Relaxed structures: BaLaAl2O6

One point defect at a time was put into BaLaAl2O6: O vacancy; La vacancy. The perfect cell has 40 atoms. Its lattice was held, and the atoms relaxed.

BaLaAl2O6 (Fm-3m), relaxed in PBEsol (Quantum ESPRESSO):
{"group": "Fm-3m", "cell": {"a": 7.676}, "sites": [["Al", "8c", 0.25, 0.25, 0.25], ["Ba", "4b", 0, 0, 0.5], ["La", "4a", 0, 0, 0], ["O", "24d", 0, 0.25, 0.25]]}

A neutral O vacancy in BaLaAl2O6 (Fm-3m), 40-atom cell, relaxed in r2SCAN (our DFT code):
{"group": "Cmmm", "cell": {"a": 10.881, "b": 10.881, "c": 7.694}, "sites": [["Al", "4k", 0, 0, 0.2732], ["Al", "4l", 0, 0.5, 0.252], ["Al", "8m", 0.25, 0.25, 0.2464], ["Ba", "4h", 0.2491, 0, 0.5], ["Ba", "4i", 0, 0.2517, 0], ["La", "4g", 0.2391, 0.5, 0], ["La", "4j", 0, 0.2611, 0.5], ["O", "2b", 0, 0.5, 0], ["O", "2c", 0, 0.5, 0.5], ["O", "2d", 0, 0, 0.5], ["O", "4e", 0.25, 0.25, 0], ["O", "4f", 0.25, 0.25, 0.5], ["O", "16r", 0.1222, 0.1186, 0.2346], ["O", "16r", 0.1245, 0.3737, 0.2526]]}

A neutral O vacancy in BaLaAl2O6 (Fm-3m), 40-atom cell, relaxed in PBEsol (Quantum ESPRESSO):
{"group": "Cmmm", "cell": {"a": 10.855, "b": 10.855, "c": 7.676}, "sites": [["Al", "4k", 0, 0, 0.2714], ["Al", "4l", 0, 0.5, 0.2519], ["Al", "8m", 0.25, 0.25, 0.2467], ["Ba", "4h", 0.2485, 0, 0.5], ["Ba", "4i", 0, 0.2521, 0], ["La", "4g", 0.2391, 0.5, 0], ["La", "4j", 0, 0.2625, 0.5], ["O", "2b", 0, 0.5, 0], ["O", "2c", 0, 0.5, 0.5], ["O", "2d", 0, 0, 0.5], ["O", "4e", 0.25, 0.25, 0], ["O", "4f", 0.25, 0.25, 0.5], ["O", "16r", 0.123, 0.1185, 0.2331], ["O", "16r", 0.1242, 0.3736, 0.2533]]}

A neutral O vacancy in BaLaAl2O6 (Fm-3m), 40-atom cell, relaxed in r2SCAN+D3(BJ)-ATM (our DFT code):
{"group": "Cmmm", "cell": {"a": 10.856, "b": 10.856, "c": 7.677}, "sites": [["Al", "4k", 0, 0, 0.2728], ["Al", "4l", 0, 0.5, 0.2521], ["Al", "8m", 0.25, 0.25, 0.2465], ["Ba", "4h", 0.2491, 0, 0.5], ["Ba", "4i", 0, 0.2518, 0], ["La", "4g", 0.2392, 0.5, 0], ["La", "4j", 0, 0.2607, 0.5], ["O", "2b", 0, 0.5, 0], ["O", "2c", 0, 0.5, 0.5], ["O", "2d", 0, 0, 0.5], ["O", "4e", 0.25, 0.25, 0], ["O", "4f", 0.25, 0.25, 0.5], ["O", "16r", 0.1223, 0.1187, 0.2346], ["O", "16r", 0.1245, 0.3737, 0.2526]]}

A neutral La vacancy in BaLaAl2O6 (Fm-3m), 40-atom cell, relaxed in r2SCAN (our DFT code):
{"group": "Pm-3m", "cell": {"a": 7.694}, "sites": [["Al", "8g", 0.2449, 0.2449, 0.2449], ["Ba", "1b", 0.5, 0.5, 0.5], ["Ba", "3d", 0, 0, 0.5], ["La", "3c", 0, 0.5, 0.5], ["O", "12i", 0, 0.2603, 0.2603], ["O", "12j", 0.2512, 0.2512, 0.5]]}

A neutral La vacancy in BaLaAl2O6 (Fm-3m), 40-atom cell, relaxed in PBEsol (Quantum ESPRESSO):
{"group": "Pm-3m", "cell": {"a": 7.676}, "sites": [["Al", "8g", 0.2454, 0.2454, 0.2454], ["Ba", "1b", 0.5, 0.5, 0.5], ["Ba", "3d", 0, 0, 0.5], ["La", "3c", 0, 0.5, 0.5], ["O", "12i", 0, 0.2614, 0.2614], ["O", "12j", 0.2515, 0.2515, 0.5]]}

A neutral La vacancy in BaLaAl2O6 (Fm-3m), 40-atom cell, relaxed in r2SCAN+D3(BJ)-ATM (our DFT code):
{"group": "Pm-3m", "cell": {"a": 7.677}, "sites": [["Al", "8g", 0.2448, 0.2448, 0.2448], ["Ba", "1b", 0.5, 0.5, 0.5], ["Ba", "3d", 0, 0, 0.5], ["La", "3c", 0, 0.5, 0.5], ["O", "12i", 0, 0.2601, 0.2601], ["O", "12j", 0.2512, 0.2512, 0.5]]}
